Relaxed structures: HfPt2Ni

In HfPt2Ni, a fraction x of the Hf atoms was replaced by Zr. Every composition used one cell of 8 atoms with 2 of these sites, and the atoms and the lattice relaxed.

HfPt2Ni (P4/mmm), relaxed in AM05 (VASP):
{"group": "P4/mmm", "cell": {"a": 3.9, "c": 3.854}, "sites": [["Hf", "1a", 0, 0, 0], ["Ni", "1c", 0.5, 0.5, 0], ["Pt", "2e", 0, 0.5, 0.5]]}

HfPt2Ni (P4/mmm), relaxed in SG4 (VASP):
{"group": "P4/mmm", "cell": {"a": 3.907, "c": 3.862}, "sites": [["Hf", "1a", 0, 0, 0], ["Ni", "1c", 0.5, 0.5, 0], ["Pt", "2e", 0, 0.5, 0.5]]}

HfZrPt4Ni2 (I4/mmm), relaxed in PBEsol (our DFT code):
{"group": "I4/mmm", "cell": {"a": 5.541, "c": 7.753}, "sites": [["Hf", "2b", 0, 0, 0.5], ["Ni", "4c", 0, 0.5, 0], ["Pt", "8f", 0.25, 0.25, 0.25], ["Zr", "2a", 0, 0, 0]]}

HfZrPt4Ni2 (I4/mmm), relaxed in AM05 (VASP):
{"group": "I4/mmm", "cell": {"a": 5.527, "c": 7.731}, "sites": [["Hf", "2b", 0, 0, 0.5], ["Ni", "4c", 0, 0.5, 0], ["Pt", "8f", 0.25, 0.25, 0.25], ["Zr", "2a", 0, 0, 0]]}

HfZrPt4Ni2 (I4/mmm), relaxed in SG4 (VASP):
{"group": "I4/mmm", "cell": {"a": 5.535, "c": 7.746}, "sites": [["Hf", "2b", 0, 0, 0.5], ["Ni", "4c", 0, 0.5, 0], ["Pt", "8f", 0.25, 0.25, 0.25], ["Zr", "2a", 0, 0, 0]]}

HfZrPt4Ni2 (I4/mmm), relaxed in HSE06 (our DFT code):
{"group": "I4/mmm", "cell": {"a": 5.565, "c": 7.77}, "sites": [["Hf", "2b", 0, 0, 0.5], ["Ni", "4c", 0, 0.5, 0], ["Pt", "8f", 0.25, 0.25, 0.25], ["Zr", "2a", 0, 0, 0]]}

HfZrPt4Ni2 (I4/mmm), relaxed in LDA (SIESTA):
{"group": "I4/mmm", "cell": {"a": 5.496, "c": 7.669}, "sites": [["Hf", "2b", 0, 0, 0.5], ["Ni", "4c", 0, 0.5, 0], ["Pt", "8f", 0.25, 0.25, 0.25], ["Zr", "2a", 0, 0, 0]]}

ZrPt2Ni (P4/mmm), relaxed in PBEsol (our DFT code):
{"group": "P4/mmm", "cell": {"a": 3.924, "c": 3.883}, "sites": [["Ni", "1c", 0.5, 0.5, 0], ["Pt", "2e", 0, 0.5, 0.5], ["Zr", "1a", 0, 0, 0]]}

ZrPt2Ni (P4/mmm), relaxed in AM05 (VASP):
{"group": "P4/mmm", "cell": {"a": 3.916, "c": 3.878}, "sites": [["Ni", "1c", 0.5, 0.5, 0], ["Pt", "2e", 0, 0.5, 0.5], ["Zr", "1a", 0, 0, 0]]}

ZrPt2Ni (P4/mmm), relaxed in HSE06 (our DFT code):
{"group": "P4/mmm", "cell": {"a": 3.94, "c": 3.888}, "sites": [["Ni", "1c", 0.5, 0.5, 0], ["Pt", "2e", 0, 0.5, 0.5], ["Zr", "1a", 0, 0, 0]]}

ZrPt2Ni (P4/mmm), relaxed in LDA (SIESTA):
{"group": "P4/mmm", "cell": {"a": 3.893, "c": 3.85}, "sites": [["Ni", "1c", 0.5, 0.5, 0], ["Pt", "2e", 0, 0.5, 0.5], ["Zr", "1a", 0, 0, 0]]}
